SrCaTi2SnO8 (Cm)

SrCaTi2SnO8 was modelled from Ca2Ti2SnO8 (C2/m) by replacing 50% of the Ca by Sr in an ordered pattern.

How was it computed?
The geometry is from HSE06 (our DFT code, 420 eV cutoff) under symmetry constraints. Single-point runs followed with G0W0@PBEsol (VASP). Values from r2SCAN (our DFT code) follow a separate relaxation.

Computing times, on virtual CPUs of a shared AMD EPYC server
Method | k-points | One run
HSE06 (our DFT code) | 4×4×4 | 1.9 min on 2 CPUs
r2SCAN (our DFT code) | 5×5×6 | 1.9 min on 1 CPU
TASK (GPAW) | 5×5×6 | not given
mTASK (VASP) | 5×5×6 | not given
Hartree-Fock (our DFT code) | 3×3×3 | 2.7 min on 1 CPU
G0W0@PBEsol (VASP) | 2×2×3 | not given
evGW0@r2SCAN (VASP) | 2×2×3 | not given
G0W0+BSE (VASP) | 4×4×5 | not given
One run is the wall time to compute the 13-atom cell from scratch, at fixed geometry with those k-points, plus any analysis of its bands, orbitals and charges, which differs between methods. Semilocal runs correct the energies, forces and stresses of HSE06 (our DFT code) and Hartree-Fock (our DFT code) for a coarse k-mesh, and a single run's time leaves them out. The time of a method with +BSE in its name includes its semilocal bands and screening, but not the run whose gap it borrows.

The G0W0@PBEsol gap is rough, as its basis and k-mesh aren't fully converged.

Where are the atoms?
The crystal is monoclinic, Cm (No. 8), with a = 11.518 Å, b = 6.125 Å, c = 5.273 Å, β = 111.0°. Its sites are O 2a (0.0972, 0, 0.911), 2a (0.9015, 0, 0.089), 2a (0.4017, 0, 0.037), 2a (0.5998, 0, 0.946), 4b (0.1007, 0.231, 0.382), 4b (0.3964, 0.281, 0.627); Sr 2a (0.2788, 0, 0.331); Ca 2a (0.7250, 0, 0.672); Ti 4b (0.0010, 0.269, 0.998); Sn 2a (0.9998, 0, 0.499).

What does the calculation predict?
Property | Method and value
Band gap (eV) | HSE06 gives 4.67, G0W0@PBEsol gives 5.25, r2SCAN gives 3.38
Formation energy (eV/atom) | HSE06 gives −2.872, r2SCAN gives −3.024
Volume per atom (Å³) | HSE06 gives 13.36, r2SCAN gives 13.41

In HSE06 the gap is indirect. The self-consistent evGW0@r2SCAN in the program VASP gives a band gap of 5.74 eV. Hartree-Fock typically makes a semiconductor's gap 5.9 eV too wide. Hartree-Fock in our DFT code disagrees on the band gap, giving 13.69 eV. Excitons were added by the Bethe-Salpeter equation (G0W0+BSE, in VASP), on PBEsol bands moved rigidly to the gap of G0W0@PBEsol. In tests, such excitons' binding energies lay up to 35% above those of published calculations. The ions are held still. In a polar crystal their screening weakens the real binding, at times severalfold if it is well under 1 eV. The equation's k-mesh and limited bands can put its refractive index 5% off, or 10% near the absorption edge. Too narrow a borrowed gap puts the excitons too low by as much, and an index too high. In G0W0+BSE, the lowest direct exciton's binding energy is 1.11 eV, the lowest bright exciton's energy is 4.36 eV and the mean refractive index at 589 nm is 2.07. The binding energy counts from the smallest direct gap, and that exciton is dark or weak.

What is known of its stability?
At 0 K, HSE06 finds no imaginary vibration at the zone centre, though PBEsol in our DFT code finds it unstable against strain.